Relaxed structures: Mo3Ge

In Mo3Ge, one Ge atom in 8 was replaced by Ga or Sn. All runs used one cell of 32 atoms, in which the atoms and the lattice relaxed.

Ga substituting for Ge in Mo3Ge (Pm-3n), 1 in 8, relaxed in r2SCAN (VASP):
{"group": "Im-3", "cell": {"a": 9.88}, "sites": [["Ga", "2a", 0, 0, 0], ["Ge", "6b", 0, 0, 0.5], ["Ge", "8c", 0.25, 0.25, 0.25], ["Mo", "24g", 0, 0.2498, 0.3749], ["Mo", "24g", 0, 0.2501, 0.125]]}

Ga substituting for Ge in Mo3Ge (Pm-3n), 1 in 8, relaxed in PBE (GPAW):
{"group": "Im-3", "cell": {"a": 9.914}, "sites": [["Ga", "2a", 0, 0, 0], ["Ge", "6b", 0, 0, 0.5], ["Ge", "8c", 0.25, 0.25, 0.25], ["Mo", "24g", 0, 0.2498, 0.3749], ["Mo", "24g", 0, 0.2503, 0.125]]}

Sn substituting for Ge in Mo3Ge (Pm-3n), 1 in 8, relaxed in r2SCAN (VASP):
{"group": "Im-3", "cell": {"a": 9.922}, "sites": [["Ge", "6b", 0, 0, 0.5], ["Ge", "8c", 0.25, 0.25, 0.25], ["Mo", "24g", 0, 0.2499, 0.3751], ["Mo", "24g", 0, 0.2552, 0.1267], ["Sn", "2a", 0, 0, 0]]}

Sn substituting for Ge in Mo3Ge (Pm-3n), 1 in 8, relaxed in PBE (GPAW):
{"group": "Im-3", "cell": {"a": 9.954}, "sites": [["Ge", "6b", 0, 0, 0.5], ["Ge", "8c", 0.25, 0.25, 0.25], ["Mo", "24g", 0, 0.2499, 0.3751], ["Mo", "24g", 0, 0.2552, 0.1266], ["Sn", "2a", 0, 0, 0]]}
